Relaxed structures: SrOs2O6

In SrOs2O6, a fraction x of the Os atoms was replaced by Fe. Every composition used one cell of 9 atoms with 2 of these sites, and the atoms and the lattice relaxed.

SrOs2O6 (P-31m), relaxed in LDA+U (VASP):
{"group": "P-31m", "cell": {"a": 5.299, "c": 4.973}, "sites": [["O", "6k", 0, 0.3802, 0.2954], ["Os", "2d", "1/3", "2/3", 0.5], ["Sr", "1a", 0, 0, 0]]}

SrOs2O6 (P-31m), relaxed in AM05 (SIESTA):
{"group": "P-31m", "cell": {"a": 5.305, "c": 5.141}, "sites": [["O", "6k", 0, 0.3808, 0.3015], ["Os", "2d", "1/3", "2/3", 0.5], ["Sr", "1a", 0, 0, 0]]}

SrFeOsO6 (P312), spin-polarized, relaxed in PBEsol (our DFT code) (doubtful):
{"group": "P312", "cell": {"a": 5.06, "c": 5.234}, "sites": [["Fe", "1d", "1/3", "2/3", 0.5], ["O", "6l", 0.007, 0.386, 0.304], ["Os", "1f", "2/3", "1/3", 0.5], ["Sr", "1a", 0, 0, 0]]}

SrFeOsO6 (P312), spin-polarized, relaxed in LDA+U (VASP) (doubtful):
{"group": "P312", "cell": {"a": 5.136, "c": 5.189}, "sites": [["Fe", "1d", "1/3", "2/3", 0.5], ["O", "6l", 0.3829, 0.0121, 0.2973], ["Os", "1f", "2/3", "1/3", 0.5], ["Sr", "1a", 0, 0, 0]]}

SrFeOsO6 (P312), spin-polarized, relaxed in AM05 (SIESTA) (doubtful):
{"group": "P312", "cell": {"a": 5.074, "c": 5.277}, "sites": [["Fe", "1d", "1/3", "2/3", 0.5], ["O", "6l", 0.0067, 0.3869, 0.305], ["Os", "1f", "2/3", "1/3", 0.5], ["Sr", "1a", 0, 0, 0]]}

SrFe2O6 (P-31m), spin-polarized, not the ground state, relaxed in LDA+U (VASP):
{"group": "P-31m", "cell": {"a": 4.839, "c": 5.276}, "sites": [["Fe", "2d", "1/3", "2/3", 0.5], ["O", "6k", 0, 0.3839, 0.3045], ["Sr", "1a", 0, 0, 0]]}

SrFe2O6 (P-31m), spin-polarized, not the ground state, relaxed in AM05 (SIESTA):
{"group": "P-31m", "cell": {"a": 4.862, "c": 5.432}, "sites": [["Fe", "2d", "1/3", "2/3", 0.5], ["O", "6k", 0, 0.381, 0.3094], ["Sr", "1a", 0, 0, 0]]}
